Computed properties of BiSb3Se8 (P1)

This crystal was derived from SbSe2 (C2/m) by replacing 25% of the Sb by Bi in an ordered pattern.

We optimised the atoms and lattice with plane-wave r2SCAN+D3(BJ) in VASP. For comparison we relaxed it with the hybrid HSE06+D3 (VASP) and rev-vdW-DF2 (Quantum ESPRESSO).

Computing times, on virtual CPUs of a shared Intel Xeon server
Method | k-points | One run
r2SCAN+D3(BJ) (VASP) | 5×4×3 | not given
r2SCAN+D3(BJ) (GPAW) | 5×4×3 | 8.8 min on 8 CPUs
rev-vdW-DF2 (Quantum ESPRESSO) | 5×4×3 | not given
MS-PBEl (VASP) | 5×4×3 | not given
HSE06+D3 (VASP) | 3×2×2 | not given
r2SCANh (VASP) | 3×2×2 | not given
One run is the wall time to compute the 12-atom cell from scratch, at fixed geometry with those k-points, plus any analysis of its bands, orbitals and charges, which differs between methods. Semilocal runs correct the energies, forces and stresses of HSE06+D3 (VASP) for a coarse k-mesh, and a single run's time leaves them out.

Spin-orbit coupling is left out of the properties listed below, though the crystal holds Bi and Sb. HSE06+D3 (VASP): In tests on layered crystals, this functional mostly had a layer's own lattice within 1%, but put the layers 2 to 3% too far apart. The HSE06+D3 k-mesh is coarse, which can put its gap about 0.05 eV off.

Property | r2SCAN+D3(BJ) | HSE06+D3 | rev-vdW-DF2
Band gap (eV) | 0.88 | 1.26 | 0.48
Formation energy (eV/atom) | −0.255 | n/a | −0.210
Volume per atom (Å³) | 28.52 | 28.74 | 28.63
Harmonic-mean electron mass (m_e) | 0.220 | n/a | n/a

In r2SCAN+D3(BJ) the gap is indirect; the valence edge is mainly Se p.

At 0 K, the machine-learned potential PET-MAD-S 1.6+D3(BJ) finds no imaginary vibration in a supercell of 24 atoms.

data_BiSb3Se8
_symmetry_space_group_name_H-M 'P1'
_symmetry_Int_Tables_number 1
_cell_length_a 5.981
_cell_length_b 8.098
_cell_length_c 8.354
_cell_angle_alpha 104.15
_cell_angle_beta 104.91
_cell_angle_gamma 109.88
loop_
_atom_site_label
_atom_site_fract_x
_atom_site_fract_y
_atom_site_fract_z
Se1 0.6973 0.0252 0.4001
Se2 0.7012 0.5235 0.3945
Se3 0.2978 0.9732 0.6086
Se4 0.3021 0.4814 0.6073
Se5 0.1465 0.269 0.9243
Se6 0.1481 0.7708 0.927
Se7 0.8484 0.7222 0.07
Se8 0.8496 0.2348 0.0699
Bi1 0.125 0.1117 0.326
Sb1 0.1157 0.6104 0.3264
Sb2 0.8816 0.8886 0.6731
Sb3 0.8868 0.3893 0.6728